Relaxed structures: CdIn2O4

In CdIn2O4, one O atom in 16 was replaced by F or P. All runs used one cell of 28 atoms, in which the atoms and the lattice relaxed.

F substituting for O in CdIn2O4 (I41/amd), 1 in 16, relaxed in PBEsol (VASP):
28
Lattice="0 4.645 -4.645 -0.0285 4.6143 4.6143 9.2729 -0.0284 -0.0284" pbc="T T T"
In 8.114 3.458 -3.496
O 8.003 3.341 -1.304
O 1.299 5.943 -1.296
In 8.114 1.149 -1.187
In 5.814 3.457 -1.188
In 3.448 5.678 -1.202
O 3.597 3.521 -1.124
O 5.623 5.649 -1.085
Cd 0.002 4.65 0.005
Cd 4.803 0.147 0.147
O 8.226 1.01 1.01
In 3.448 3.443 1.033
O 5.623 3.56 1.004
O 3.57 5.619 0.974
O 1.011 8.216 0.976
In 1.138 1.144 1.144
In 5.772 5.755 1.11
O 7.964 5.881 1.236
O 5.899 7.942 1.243
O 3.343 1.303 1.303
O 1.299 3.349 1.298
Cd 2.251 6.876 2.231
Cd 6.91 2.275 2.275
O 5.899 5.888 3.297
In 1.022 3.445 3.445
F 3.401 3.398 3.398
O 8.15 3.563 3.563
O 1.011 5.621 3.571

P substituting for O in CdIn2O4 (I41/amd), 1 in 16, spin-polarized, relaxed in PBEsol (VASP):
28
Lattice="0 4.6346 -4.6346 0.0189 4.6514 4.6514 9.3797 0.0187 0.0187" pbc="T T T"
O 6.06 3.345 -3.284
O 6.06 1.351 -1.29
O 8.112 3.374 -1.261
O 1.266 5.857 -1.324
In 3.483 5.7 -1.171
In 5.938 3.506 -1.128
O 3.654 3.564 -1.071
O 5.738 5.656 -1.031
Cd 9.36 4.649 0.014
Cd 5.045 0.299 0.299
O 8.285 1.042 1.042
O 5.738 3.603 1.021
O 3.647 5.675 1.041
In 1.135 1.124 1.124
In 3.483 3.464 1.066
O 1.001 8.226 1.064
O 1.266 3.31 1.223
In 5.865 5.808 1.173
In 8.236 8.125 1.207
O 3.373 1.304 1.304
O 8.067 5.921 1.286
Cd 7.012 2.345 2.345
Cd 2.315 6.942 2.307
In 1.053 3.441 3.441
In 8.236 5.842 3.49
P 3.553 3.599 3.599
O 8.303 3.619 3.619
O 1.001 5.699 3.591
